Relaxed structures: TiRuO4

One point defect at a time was put into TiRuO4: O vacancy (next to 2 Ru and 1 Ti); Ti-on-Ru antisite. The perfect cell has 24 atoms. Its lattice was held, and the atoms relaxed.

A neutral Ti-on-Ru antisite in TiRuO4 (P-421m), 24-atom cell, relaxed in PBE:
24
Lattice="-4.6649 4.6649 0 -4.6649 -4.6649 0 4.6649 0 5.8787" pbc="T T T"
Ti -4.665 -2.332 0.67
O -1.379 -0.953 0.722
O -3.286 0.953 0.722
Ru -4.665 2.332 0.678
O -3.266 -3.732 0.785
O -6.064 -0.933 0.785
O -3.745 -1.412 2.21
Ti -6.997 0 2.172
O -5.606 1.391 2.229
O -0.92 1.412 2.21
O -3.724 3.274 2.229
Ti -2.332 0 2.285
Ti 0 -2.332 3.576
O -1.39 -0.942 3.637
O -3.275 0.942 3.637
Ti 0 2.332 3.614
O 1.392 0.941 3.712
O -1.392 3.724 3.712
Ru -2.332 0 5.148
O -0.915 -3.248 5.159
O -3.687 -1.354 5.154
O 0.915 -1.417 5.159
Ru 2.332 0 5.185
O -0.978 1.354 5.154
